Crystal record: La4SiSbSe2 (Imma)

La4SiSbSe2 was built from La4SiSbTe2 (P2/m) by rearranging the Si and Te atoms into a pattern of space group Imma, then replacing Te by Se.

How was it computed?
We optimised the atoms and lattice with plane-wave r2SCAN in VASP, keeping the symmetry. For comparison we relaxed it with PBEsol (VASP) and the machine-learned potential SevenNet-0.

Computing times, on virtual CPUs of a shared AMD EPYC server
Method | k-points | One run
r2SCAN (VASP) | 5×5×5 | 30 min on 16 CPUs
PBEsol (VASP) | 5×5×5 | 3.4 min on 12 CPUs
mBEEF (VASP) | 5×5×5 | 12 min on 8 CPUs
SevenNet-0 | n/a | under 1 s on 1 CPU
One run is the wall time to compute the 16-atom cell from scratch, at fixed geometry with those k-points, plus any analysis of its bands, orbitals and charges, which differs between methods.

The density of states is a broadened average over interpolated bands, and can be 20% or more from the value at the Fermi level itself.

What does the calculation predict?
Property | r2SCAN | PBEsol | SevenNet-0
Formation energy (eV/atom) | −1.741 | −1.500 | −1.479
Volume per atom (Å³) | 30.67 | 29.26 | 30.60
Bulk modulus (GPa) | n/a | n/a | 61
Density of states within 0.4 eV of E_F (states/eV per atom) | 0.36 | 0.40 | n/a

It has no band gap in r2SCAN.

What is known of its stability?
At 0 K, SevenNet-0 finds no imaginary vibration at the zone centre.

Where are the atoms?
The crystal is orthorhombic (Imma). Its primitive cell in POSCAR format:
La4SiSbSe2
1.0
0 -8.8595 0
6.266 -4.4297 4.4194
-6.266 4.4297 4.4194
Si Se Sb La
2 4 2 8
Direct
0 0 0
0.5 0.5 0.5
0.5 0 0
0 0 0.5
0.5 0 0.5
0 0.5 0.5
0.5 0.5 0
0 0.5 0
0.25 0.2454 0.7454
0.75 0.2438 0.7438
0.75 0.7546 0.2546
0.25 0.7562 0.2562
0.7527 0.2473 0.2527
0.2527 0.2473 0.2527
0.7473 0.7527 0.7473
0.2473 0.7527 0.7473